Relaxed structures: PdAuSn8

One point defect at a time was put into PdAuSn8: Sn vacancy (site 1 of 2); Sn vacancy (site 2 of 2); H interstitial. The perfect cell has 30 atoms. Its lattice was held, and the atoms relaxed.

PdAuSn8 (C2), relaxed in PBE:
{"group": "C2", "cell": {"a": 6.591, "b": 11.716, "c": 6.63, "beta": 90.0}, "sites": [["Au", "2b", 0, 0.4923, 0.5], ["Pd", "2a", 0, 0.9916, 0], ["Sn", "4c", 0.1581, 0.1204, 0.6734], ["Sn", "4c", 0.1589, 0.8639, 0.3274], ["Sn", "4c", 0.1703, 0.3663, 0.1613], ["Sn", "4c", 0.1709, 0.6173, 0.8391]]}

A neutral Sn vacancy (site 1 of 2) in PdAuSn8 (C2), 30-atom cell, relaxed in PBE:
29
Lattice="-6.5908 0 6.6297 3.2954 -5.8578 6.6297 3.2954 5.8578 6.6297" pbc="T T T"
Sn 0.985 -1.651 2.076
Sn -1.011 -1.602 4.472
Sn 1.155 1.375 4.504
Sn 2.209 -1.512 5.593
Sn -2.147 1.347 5.592
Pd -0.004 -0.11 6.672
Sn -2.188 -1.611 7.643
Sn -4.441 1.374 7.658
Sn 1.128 4.364 7.673
Sn 2.061 1.413 7.855
Sn 2.316 -4.427 8.818
Sn 0.999 -1.618 8.858
Sn -1.109 1.334 8.867
Au -3.373 -0.185 9.865
Au 3.269 -0.095 9.982
Au 0.059 5.807 9.964
Sn -2.231 -4.39 11.042
Sn -1.121 -1.411 11.136
Sn 0.945 1.424 11.152
Sn 4.439 1.43 12.138
Sn -1.164 4.238 12.093
Sn 2.189 -1.61 12.156
Pd -3.298 5.793 13.203
Pd 0.122 -0.167 13.303
Sn -2.124 -1.52 14.33
Sn 2.225 1.37 14.328
Sn -1.069 1.38 15.307
Sn 1.11 -1.628 15.476
Sn -1.051 -1.6 17.71

A neutral Sn vacancy (site 2 of 2) in PdAuSn8 (C2), 30-atom cell, relaxed in PBE:
29
Lattice="-6.5908 0 6.6297 3.2954 -5.8578 6.6297 3.2954 5.8578 6.6297" pbc="T T T"
Sn 1.071 -1.533 2.2
Sn -1.034 -1.551 4.487
Sn 2.109 -1.384 5.521
Sn -2.064 1.367 5.541
Pd -0.083 -0.195 6.744
Sn 2.099 1.325 7.637
Sn -2.205 -1.673 7.722
Sn -4.375 1.385 7.729
Sn 1.152 4.311 7.672
Sn 1.071 -1.668 8.827
Sn -1.065 1.429 8.793
Sn 2.327 -4.491 8.877
Au -3.23 -0.136 9.921
Au 3.283 -0.074 9.926
Au -0.015 5.736 9.949
Sn -2.242 -4.467 11.088
Sn -1.024 -1.618 11.112
Sn 5.499 -1.631 11.137
Sn 1.05 1.445 11.073
Sn -2.236 1.385 12.14
Sn 2.179 -1.547 12.169
Sn 4.49 1.443 12.184
Sn -1.128 4.301 12.206
Pd -0.015 -0.063 13.226
Pd -3.272 5.794 13.251
Sn -2.2 -1.569 14.286
Sn 2.22 1.324 14.315
Sn 0.994 -1.569 15.426
Sn -1.099 1.409 15.392

A neutral H interstitial in PdAuSn8 (C2), 30-atom cell, relaxed in PBE:
{"group": "C2", "cell": {"a": 14.807, "b": 11.716, "c": 9.348, "beta": 108.74}, "sites": [["Au", "2b", 0, 0.6622, 0.5], ["Au", "4c", 0.1654, 0.1688, 0.8322], ["H", "2a", 0, 0.2993, 0], ["Pd", "2a", 0, 0.6689, 0], ["Pd", "4c", 0.1675, 0.1731, 0.3327], ["Sn", "4c", 0.0042, 0.0459, 0.1671], ["Sn", "4c", 0.0056, 0.2976, 0.3387], ["Sn", "4c", 0.0551, 0.7971, 0.2739], ["Sn", "4c", 0.0564, 0.5379, 0.7871], ["Sn", "4c", 0.1092, 0.0446, 0.5454], ["Sn", "4c", 0.1373, 0.3026, 0.0699], ["Sn", "4c", 0.1567, 0.8021, 0.9932], ["Sn", "4c", 0.164, 0.7991, 0.6582], ["Sn", "4c", 0.164, 0.5514, 0.1694], ["Sn", "4c", 0.1714, 0.5434, 0.5019], ["Sn", "4c", 0.2231, 0.0398, 0.1214], ["Sn", "4c", 0.2232, 0.2969, 0.6088]]}
